Relaxed structures: Ba2TiVS6

Biaxial strain was applied to Ba2TiVS6 in the (11-20) plane. Positive strain is tensile. The atoms and the rest of the lattice relaxed, so that the only stress is the imposed one.

Ba2TiVS6 (P-3m1), unstable to distortion according to a learned potential, relaxed in LDA (Quantum ESPRESSO):
{"group": "P-3m1", "cell": {"a": 6.575, "c": 5.507}, "sites": [["Ba", "2d", "1/3", "2/3", 0.7488], ["S", "6i", 0.1688, 0.3375, 0.2571], ["Ti", "1a", 0, 0, 0], ["V", "1b", 0, 0, 0.5]]}

Ba2TiVS6 (P-3m1), -1.5% biaxial strain in the (11-20) plane, relaxed in LDA (Quantum ESPRESSO):
{"group": "C2/m", "cell": {"a": 11.217, "b": 6.651, "c": 5.424, "beta": 90.0}, "sites": [["Ba", "4i", 0.1653, 0.5, 0.2496], ["S", "4i", 0.1708, 0, 0.2573], ["S", "8j", 0.086, 0.2519, 0.7432], ["Ti", "2a", 0, 0, 0], ["V", "2c", 0, 0, 0.5]]}

Ba2TiVS6 (P-3m1), -0.75% biaxial strain in the (11-20) plane, relaxed in LDA (Quantum ESPRESSO):
{"group": "C2/m", "cell": {"a": 11.302, "b": 6.611, "c": 5.465, "beta": 90.0}, "sites": [["Ba", "4i", 0.166, 0.5, 0.2503], ["S", "4i", 0.1698, 0, 0.2572], ["S", "8j", 0.0852, 0.2526, 0.7431], ["Ti", "2a", 0, 0, 0], ["V", "2c", 0, 0, 0.5]]}

Ba2TiVS6 (P-3m1), +0.75% biaxial strain in the (11-20) plane, relaxed in LDA (Quantum ESPRESSO):
{"group": "C2/m", "cell": {"a": 11.473, "b": 6.542, "c": 5.548, "beta": 90.0}, "sites": [["Ba", "4i", 0.1671, 0.5, 0.2522], ["S", "4i", 0.1677, 0, 0.257], ["S", "8j", 0.0837, 0.2536, 0.7428], ["Ti", "2a", 0, 0, 0], ["V", "2c", 0, 0, 0.5]]}

Ba2TiVS6 (P-3m1), +1.5% biaxial strain in the (11-20) plane, relaxed in LDA (Quantum ESPRESSO):
{"group": "C2/m", "cell": {"a": 11.558, "b": 6.512, "c": 5.589, "beta": 90.0}, "sites": [["Ba", "4i", 0.1675, 0.5, 0.2532], ["S", "4i", 0.1667, 0, 0.2569], ["S", "8j", 0.083, 0.2539, 0.7427], ["Ti", "2a", 0, 0, 0], ["V", "2c", 0, 0, 0.5]]}

Ba2TiVS6 (P-3m1), +1.5% biaxial strain in the (11-20) plane, other dimensions held, relaxed in LDA (Quantum ESPRESSO):
{"group": "C2/m", "cell": {"a": 11.558, "b": 6.574, "c": 5.589, "beta": 90.0}, "sites": [["Ba", "4i", 0.1671, 0.5, 0.2537], ["S", "4i", 0.1666, 0, 0.257], ["S", "8j", 0.0831, 0.2523, 0.7427], ["Ti", "2a", 0, 0, 0], ["V", "2c", 0, 0, 0.5]]}
